Relaxed structures: SiO2

In SiO2, every Si atom was replaced by Ge or Sn. Each began in the structure of SiO2, and the atoms and the lattice relaxed within its symmetry.

SiO2 (P63/mmc), unstable to distortion according to a learned potential, relaxed in AM05 (VASP):
{"group": "P6_3/mmc", "cell": {"a": 5.261, "c": 8.587}, "sites": [["O", "2c", "1/3", "2/3", 0.25], ["O", "6g", 0, 0.5, 0], ["Si", "4f", "1/3", "2/3", 0.0624]]}

SiO2 (P63/mmc), unstable to distortion according to a learned potential, relaxed in revTPSS (VASP):
{"group": "P6_3/mmc", "cell": {"a": 5.27, "c": 8.6}, "sites": [["O", "2c", "1/3", "2/3", 0.25], ["O", "6g", 0, 0.5, 0], ["Si", "4f", "1/3", "2/3", 0.0624]]}

SiO2 (P63/mmc), unstable to distortion according to a learned potential, relaxed in WC (SIESTA):
{"group": "P6_3/mmc", "cell": {"a": 5.288, "c": 8.62}, "sites": [["O", "2c", "1/3", "2/3", 0.25], ["O", "6g", 0, 0.5, 0], ["Si", "4f", "1/3", "2/3", 0.0623]]}

GeO2 (P63/mmc), unstable to distortion according to a learned potential, relaxed in AM05 (VASP):
{"group": "P6_3/mmc", "cell": {"a": 5.61, "c": 9.159}, "sites": [["Ge", "4f", "1/3", "2/3", 0.0625], ["O", "2c", "1/3", "2/3", 0.25], ["O", "6g", 0, 0.5, 0]]}

GeO2 (P63/mmc), unstable to distortion according to a learned potential, relaxed in WC (SIESTA):
{"group": "P6_3/mmc", "cell": {"a": 5.678, "c": 9.267}, "sites": [["Ge", "4f", "1/3", "2/3", 0.0624], ["O", "2c", "1/3", "2/3", 0.25], ["O", "6g", 0, 0.5, 0]]}

SnO2 (P63/mmc), unstable to distortion according to a learned potential, relaxed in AM05 (VASP):
{"group": "P6_3/mmc", "cell": {"a": 6.255, "c": 10.213}, "sites": [["O", "2c", "1/3", "2/3", 0.25], ["O", "6g", 0, 0.5, 0], ["Sn", "4f", "1/3", "2/3", 0.0625]]}

SnO2 (P63/mmc), unstable to distortion according to a learned potential, relaxed in revTPSS (VASP):
{"group": "P6_3/mmc", "cell": {"a": 6.28, "c": 10.253}, "sites": [["O", "2c", "1/3", "2/3", 0.25], ["O", "6g", 0, 0.5, 0], ["Sn", "4f", "1/3", "2/3", 0.0625]]}

SnO2 (P63/mmc), unstable to distortion according to a learned potential, relaxed in WC (SIESTA):
{"group": "P6_3/mmc", "cell": {"a": 6.335, "c": 10.337}, "sites": [["O", "2c", "1/3", "2/3", 0.25], ["O", "6g", 0, 0.5, 0], ["Sn", "4f", "1/3", "2/3", 0.0624]]}
